Relaxed structures: PuB12

Films of PuB12 with (001) faces were cut to different thicknesses. Each has the bulk's composition, and bare surfaces. The in-plane lattice was held at the bulk's, and all atoms relaxed.

PuB12 (Fm-3m), spin-polarized, relaxed in PBEsol:
{"group": "Fm-3m", "cell": {"a": 7.417}, "sites": [["B", "48i", 0, 0.1691, 0.3309], ["Pu", "4a", 0, 0, 0]]}

The (001) surface of PuB12 (Fm-3m), 3.7 Å film, spin-polarized, relaxed in PBEsol:
13
Lattice="5.2445 0 0 0 5.2445 0 0 0 15.5086" pbc="T T F"
B 0.836 0.836 6.541
B 4.408 0.836 6.541
B 0.836 4.408 6.541
B 4.408 4.408 6.541
B 1.798 0 7.754
B 3.446 0 7.754
B 0 1.798 7.754
Pu 2.622 2.622 7.754
B 0 3.446 7.754
B 0.836 0.836 8.967
B 4.408 0.836 8.967
B 0.836 4.408 8.967
B 4.408 4.408 8.967

The (001) surface of PuB12 (Fm-3m), 7.4 Å film, spin-polarized, relaxed in PBEsol:
26
Lattice="5.2445 0 0 0 5.2445 0 0 0 19.217" pbc="T T F"
B 0.836 0.836 6.625
B 4.408 0.836 6.625
B 0.836 4.408 6.625
B 4.408 4.408 6.625
B 1.806 0 7.761
B 3.439 0 7.761
B 0 1.806 7.761
Pu 2.622 2.622 7.819
B 0 3.439 7.761
B 0.881 0.881 9.022
B 4.364 0.881 9.022
B 0.881 4.364 9.022
B 4.364 4.364 9.022
B 1.742 1.742 10.195
B 3.503 1.742 10.195
B 1.742 3.503 10.195
B 3.503 3.503 10.195
Pu 0 0 11.398
B 2.622 0.816 11.456
B 0.816 2.622 11.456
B 4.428 2.622 11.456
B 2.622 4.428 11.456
B 1.786 1.786 12.593
B 3.458 1.786 12.593
B 1.786 3.458 12.593
B 3.458 3.458 12.593

The (001) surface of PuB12 (Fm-3m), 11.1 Å film, spin-polarized, relaxed in PBEsol:
39
Lattice="5.2445 0 0 0 5.2445 0 0 0 22.9254" pbc="T T F"
B 0.835 0.835 6.617
B 4.409 0.835 6.617
B 0.835 4.409 6.617
B 4.409 4.409 6.617
B 1.805 0 7.76
B 3.44 0 7.76
B 0 1.805 7.76
Pu 2.622 2.622 7.824
B 0 3.44 7.76
B 0.882 0.882 9.015
B 4.362 0.882 9.015
B 0.882 4.362 9.015
B 4.362 4.362 9.015
B 1.738 1.738 10.198
B 3.506 1.738 10.198
B 1.738 3.506 10.198
B 3.506 3.506 10.198
Pu 0 0 11.463
B 2.622 0.848 11.463
B 0.848 2.622 11.463
B 4.397 2.622 11.463
B 2.622 4.397 11.463
B 1.738 1.738 12.727
B 3.506 1.738 12.727
B 1.738 3.506 12.727
B 3.506 3.506 12.727
B 0.882 0.882 13.91
B 4.362 0.882 13.91
B 0.882 4.362 13.91
B 4.362 4.362 13.91
Pu 2.622 2.622 15.102
B 1.805 0 15.166
B 3.44 0 15.166
B 0 1.805 15.166
B 0 3.44 15.166
B 0.835 0.835 16.309
B 4.409 0.835 16.309
B 0.835 4.409 16.309
B 4.409 4.409 16.309
